Relaxed structures: Sr4SSe3

In Sr4SSe3, every S atom was replaced by O or Te. Each began in the structure of Sr4SSe3, and the atoms and the lattice relaxed within its symmetry.

Sr4SSe3 (P4/mmm), relaxed in HSE06 (VASP):
{"group": "P4/mmm", "cell": {"a": 4.397, "c": 12.428}, "sites": [["S", "1d", 0.5, 0.5, 0.5], ["Se", "1c", 0.5, 0.5, 0], ["Se", "2g", 0, 0, 0.2517], ["Sr", "1a", 0, 0, 0], ["Sr", "1b", 0, 0, 0.5], ["Sr", "2h", 0.5, 0.5, 0.2551]]}

Sr4SSe3 (P4/mmm), relaxed in PBEsol (VASP):
{"group": "P4/mmm", "cell": {"a": 4.351, "c": 12.296}, "sites": [["S", "1d", 0.5, 0.5, 0.5], ["Se", "1c", 0.5, 0.5, 0], ["Se", "2g", 0, 0, 0.2515], ["Sr", "1a", 0, 0, 0], ["Sr", "1b", 0, 0, 0.5], ["Sr", "2h", 0.5, 0.5, 0.255]]}

Sr4OSe3 (P4/mmm), unstable to distortion according to a learned potential, relaxed in HSE06 (VASP):
{"group": "P4/mmm", "cell": {"a": 4.323, "c": 11.964}, "sites": [["O", "1d", 0.5, 0.5, 0.5], ["Se", "1c", 0.5, 0.5, 0], ["Se", "2g", 0, 0, 0.2575], ["Sr", "1a", 0, 0, 0], ["Sr", "1b", 0, 0, 0.5], ["Sr", "2h", 0.5, 0.5, 0.2822]]}

Sr4OSe3 (P4/mmm), unstable to distortion according to a learned potential, relaxed in PBEsol (VASP):
{"group": "P4/mmm", "cell": {"a": 4.279, "c": 11.857}, "sites": [["O", "1d", 0.5, 0.5, 0.5], ["Se", "1c", 0.5, 0.5, 0], ["Se", "2g", 0, 0, 0.2564], ["Sr", "1a", 0, 0, 0], ["Sr", "1b", 0, 0, 0.5], ["Sr", "2h", 0.5, 0.5, 0.2812]]}

Sr4TeSe3 (P4/mmm), relaxed in HSE06 (VASP):
{"group": "P4/mmm", "cell": {"a": 4.523, "c": 12.759}, "sites": [["Se", "1c", 0.5, 0.5, 0], ["Se", "2g", 0, 0, 0.2464], ["Sr", "1a", 0, 0, 0], ["Sr", "1b", 0, 0, 0.5], ["Sr", "2h", 0.5, 0.5, 0.2416], ["Te", "1d", 0.5, 0.5, 0.5]]}

Sr4TeSe3 (P4/mmm), relaxed in PBEsol (VASP):
{"group": "P4/mmm", "cell": {"a": 4.472, "c": 12.616}, "sites": [["Se", "1c", 0.5, 0.5, 0], ["Se", "2g", 0, 0, 0.2469], ["Sr", "1a", 0, 0, 0], ["Sr", "1b", 0, 0, 0.5], ["Sr", "2h", 0.5, 0.5, 0.2419], ["Te", "1d", 0.5, 0.5, 0.5]]}
